Monoclinic ScMnH5 from first principles

ScMnH5 was built from ScMnF5 (C2/c) by replacing F by H.

How was it computed?
The DFT code relaxed the cell in PBEsol, with the DFT code's soft PAW datasets, plane waves to 420 eV, Gaussian smearing of 0.1 eV.

Computing times, on virtual CPUs of a shared AMD EPYC server
Method | k-points | One run
PBEsol | 8×8×6 | 39 s on 1 CPU
r2SCAN | 8×8×6 | 37 s on 1 CPU
HSE06 | 8×8×6 | 97 s on 4 CPUs
HISS | 8×8×6 | 81 s on 4 CPUs
PBEsol+DMFT (w2dynamics) | 10×10×6 | not given
One run is the wall time to compute the 14-atom cell from scratch, at fixed geometry with those k-points, plus any analysis of its bands, orbitals and charges, which differs between methods. DMFT's k-points and times are for primitive cells, which can have fewer atoms, and one run covers its bands and all the iterations of its loop.

An atom moved by 0.9 Å as the cell relaxed, so its bonds may not be those that it was built with. The cell's proportions changed by 82% as it relaxed. A machine-learned potential finds that this structure, once disturbed, distorts and gains at least 88 meV per atom. The properties listed below are for a state with no moment on Mn. The formation energy's elemental references include antiferromagnetic fcc Mn. The density of states is a broadened average over interpolated bands, and can be 20% or more from the value at the Fermi level itself. A review of the runs doubts the band gap and density of states from HSE06 and HISS, as the run may have ended in a false, metastable or unconverged electronic or spin state.

Where are the atoms?
The crystal is monoclinic (C2/c). Its primitive cell in extended XYZ format, in Å:
14
Lattice="2.4815 -3.1423 0.4571 2.4815 3.1423 0.4571 -1.2488 0 5.8846" pbc="T T T"
H 1.545 -1.879 4.871
H 2.169 1.879 1.928
H 1.557 -0.811 3.217
H 2.158 0.811 3.581
H 2.782 -0.811 0.639
H 0.932 0.811 6.16
H 0.656 0.765 1.698
H 3.059 -0.765 5.101
H 3.683 0.765 2.159
H 0.031 -0.765 4.64
Sc -0.624 0 2.942
Sc 0 0 0
Mn 1.545 -0.35 4.871
Mn 2.169 0.35 1.928

What does the calculation predict?
Formation energy (eV/atom): PBEsol gives −0.224
Volume per atom (Å³): PBEsol gives 6.81
Density of states within 0.4 eV of E_F (states/eV per atom): PBEsol gives 0.37
Highest phonon at Γ (cm⁻¹): PBEsol gives 2020

It has no band gap in PBEsol, and the states at the Fermi level are mainly Mn d and Sc d. Dynamical mean-field theory (PBEsol+DMFT in w2dynamics; U = 6.8 eV and J = 0.76 eV on Mn d) describes the paramagnet at 600 K. Such results depend on U and J. The paramagnet is a Fermi liquid. It has a mass enhancement of 1.6 and no large unscreened d moment.

What is known of its stability?
At 0 K, PBEsol finds it unstable, with imaginary vibration at the zone centre (down to 295i cm⁻¹). r2SCAN in a DFT program and the hybrid HSE06 in a DFT program relax the crystal into a higher symmetry, or very nearly so.